Cubic TiMoCo4 from first principles

This crystal was modelled from TiTaCo4 (F-43m; itself made from TaCo2 by substitution) by replacing Ta by Mo.

We optimised the atoms and lattice with plane-wave PBEsol in VASP, keeping the symmetry. For comparison we relaxed it with the machine-learned potential PET-OMat-S, r2SCAN (our DFT code) and LDA (GPAW).

Computing times, on virtual CPUs of a shared Intel Xeon (Granite Rapids) server
Method | k-points | One run
PBEsol (VASP) | 9×9×9 | not given
LDA (GPAW) | 9×9×9 | 2.6 min on 1 CPU
r2SCAN (our DFT code) | 9×9×9 | not given
PET-OMat-S | n/a | 1.9 s on 1 CPU
One run is the wall time to compute the 6-atom cell from scratch, at fixed geometry with those k-points, plus any analysis of its bands, orbitals and charges, which differs between methods.

A machine-learned potential finds that this structure, once disturbed, distorts and gains at least 7 meV per atom. The density of states is a broadened average over interpolated bands, and can be 20% or more from the value at the Fermi level itself. The properties listed below are for a state with no moment on Co.

The crystal is cubic (F-43m). Its primitive cell in extended XYZ format, in Å:
6
Lattice="0 3.2659 3.2659 3.2659 0 3.2659 3.2659 3.2659 0" pbc="T T T"
Ti 0 0 0
Co 2.446 4.086 4.086
Co 2.446 2.446 2.446
Co 4.086 4.086 2.446
Co 4.086 2.446 4.086
Mo 4.899 4.899 4.899

Formation energy (eV/atom): PBEsol gives −0.149, PET-OMat-S gives −0.116, r2SCAN gives 0.066, LDA gives −0.197
Volume per atom (Å³): PBEsol gives 11.61, PET-OMat-S gives 12.06, r2SCAN gives 11.78, LDA gives 11.39
Bulk modulus (GPa): PET-OMat-S gives 196
Density of states at E_F (states/eV per atom): PBEsol gives 1.72, r2SCAN gives 1.66, LDA gives 1.67

It has no band gap in PBEsol, and the states at the Fermi level are mainly Co d. The force field EAM disagrees on the volume per atom, giving 13.08 Å³.

At 0 K, PET-OMat-S finds it unstable, with imaginary vibration at the zone centre (down to 75i cm⁻¹).